Relaxed structures: LaBiO2Se

Films of LaBiO2Se were cut with (010) or (110) faces. Each has the bulk's composition, and bare surfaces. Indices refer to the conventional cell of the ordered crystal (P21/m). The in-plane lattice was held at the bulk's, and all atoms relaxed.

The (010) surface of LaBiO2Se (P21/m), 8.1 Å film, relaxed in HSE06:
20
Lattice="7.8571 0.0109 0 -1.9886 6.5467 0 0 0 19.1071" pbc="T T F"
O 2.987 0.024 6.506
O 6.96 0.075 6.523
La 2.961 5.46 6.519
Bi -0.975 5.36 6.701
Se 4.951 3.132 6.865
Se 1.043 3.665 8.194
Bi 6.837 1.25 8.357
La 2.977 1.26 8.443
O -1.083 6.449 8.506
O 3.024 6.494 8.551
O 2.845 0.064 10.556
O 6.952 0.108 10.601
La 2.892 5.297 10.664
Bi -0.969 5.308 10.751
Se 4.825 2.893 10.914
Se 0.917 3.426 12.242
Bi 6.844 1.197 12.406
La 2.908 1.098 12.588
O -1.092 6.483 12.584
O 2.882 6.533 12.602

The (010) surface of LaBiO2Se (P21/m), 8.1 Å film, relaxed in PBEsol:
20
Lattice="7.8337 0.0006 0 -1.9911 6.4766 0 0 0 19.1071" pbc="T T F"
O 2.992 0.075 6.513
O 6.924 0.122 6.519
La 2.941 5.44 6.527
Bi -1.008 5.327 6.7
Se 4.921 3.143 6.943
Se 1.001 3.653 8.223
Bi 6.817 1.293 8.41
La 2.961 1.259 8.474
O -1.082 6.409 8.534
O 2.974 6.427 8.558
O 2.868 0.05 10.549
O 6.925 0.068 10.573
La 2.881 5.218 10.634
Bi -0.974 5.184 10.697
Se 4.842 2.824 10.884
Se 0.921 3.334 12.164
Bi 6.85 1.15 12.407
La 2.902 1.037 12.58
O -1.081 6.355 12.588
O 2.85 6.402 12.594

The (010) surface of LaBiO2Se (P21/m), 8.1 Å film, relaxed in r2SCAN:
20
Lattice="7.8793 0.0315 0 -1.9771 6.55 0 0 0 19.1071" pbc="T T F"
O 2.994 0.108 6.512
O 6.976 0.168 6.522
La 2.984 5.545 6.496
Bi -0.97 5.42 6.683
Se 4.972 3.236 6.947
Se 1.052 3.71 8.143
Bi 6.863 1.309 8.395
La 2.982 1.307 8.477
O -1.068 6.485 8.516
O 3.045 6.546 8.55
O 2.857 0.036 10.557
O 6.97 0.097 10.591
La 2.92 5.275 10.631
Bi -0.96 5.272 10.712
Se 4.85 2.871 10.964
Se 0.93 3.345 12.16
Bi 6.872 1.161 12.424
La 2.918 1.036 12.611
O -1.074 6.414 12.585
O 2.908 6.473 12.595

The (110) surface of LaBiO2Se (P21/m), 10.3 Å film, relaxed in HSE06:
30
Lattice="7.8571 0.0092 0 -1.9886 7.7213 0 0 0 22.0259" pbc="T T F"
Se 1.06 1.909 6.697
O -1.08 5.983 6.721
O 2.971 6.147 6.824
La 0.918 7.125 7.281
Bi 5.029 7.05 7.503
Bi -0.928 3.985 7.807
La 2.933 4.026 7.78
O 0.898 5.003 8.458
Se 4.768 1.494 8.57
O 4.931 5.13 8.564
Se -0.982 7.381 9.963
O 6.8 3.811 10.08
O 2.956 3.959 10.191
Bi 4.961 4.928 10.819
La 0.91 4.938 10.897
La 2.96 1.763 11.129
Bi 6.766 1.782 11.207
O 0.914 2.742 11.835
O 4.927 2.899 11.946
Se 2.863 7.041 12.063
O 6.796 1.58 13.462
Se -0.899 5.207 13.455
O 2.972 1.698 13.568
La 0.937 2.675 14.246
Bi 4.798 2.716 14.219
Bi 4.709 7.381 14.523
La 0.963 7.298 14.745
O 0.899 0.554 15.202
O 4.95 0.717 15.305
Se 2.809 4.792 15.329

The (110) surface of LaBiO2Se (P21/m), 10.3 Å film, relaxed in PBEsol:
30
Lattice="7.8337 0.0005 0 -1.9911 7.6499 0 0 0 22.0259" pbc="T T F"
O -1.045 5.966 6.716
Se 1.031 1.87 6.819
O 2.933 6.108 6.829
La 0.921 7.063 7.304
Bi 5.038 7.054 7.526
Bi -0.948 3.948 7.831
La 2.928 4.018 7.808
O 0.914 4.997 8.496
Se 4.808 1.488 8.602
O 4.914 5.072 8.567
Se -1.033 7.302 9.986
O 6.806 3.773 10.093
O 2.922 3.915 10.186
La 0.915 4.885 10.903
Bi 4.963 4.92 10.853
La 2.936 1.748 11.123
Bi 6.721 1.713 11.173
O 0.929 2.717 11.84
O 4.879 2.86 11.933
Se 2.893 6.98 12.04
Se -0.957 5.145 13.424
O 2.937 1.635 13.53
O 6.77 1.561 13.459
La 0.923 2.614 14.218
Bi 4.799 2.684 14.195
Bi 4.656 7.229 14.5
La 0.939 7.22 14.722
O 0.918 0.525 15.197
Se 2.82 4.762 15.207
O 4.896 0.667 15.31

The (110) surface of LaBiO2Se (P21/m), 10.3 Å film, relaxed in r2SCAN:
30
Lattice="7.8793 0.0266 0 -1.9771 7.7305 0 0 0 22.0259" pbc="T T F"
Se 1.051 1.925 6.702
O -1.076 6.001 6.709
O 2.983 6.171 6.809
La 0.917 7.146 7.267
Bi 5.033 7.084 7.497
Bi -0.926 3.988 7.798
La 2.951 4.04 7.769
O 0.91 5.021 8.451
Se 4.781 1.506 8.556
O 4.941 5.159 8.566
Se -0.972 7.398 9.969
O 6.831 3.831 10.077
O 2.97 3.973 10.19
Bi 4.971 4.953 10.829
La 0.918 4.955 10.896
La 2.977 1.766 11.13
Bi 6.804 1.795 11.197
O 0.925 2.748 11.836
O 4.944 2.916 11.949
Se 2.891 7.054 12.057
O 6.834 1.589 13.46
Se -0.886 5.215 13.47
O 2.985 1.701 13.575
Bi 4.822 2.734 14.228
La 0.944 2.681 14.257
Bi 4.765 7.394 14.529
La 1.002 7.306 14.759
O 0.912 0.55 15.217
O 4.971 0.72 15.317
Se 2.844 4.796 15.324
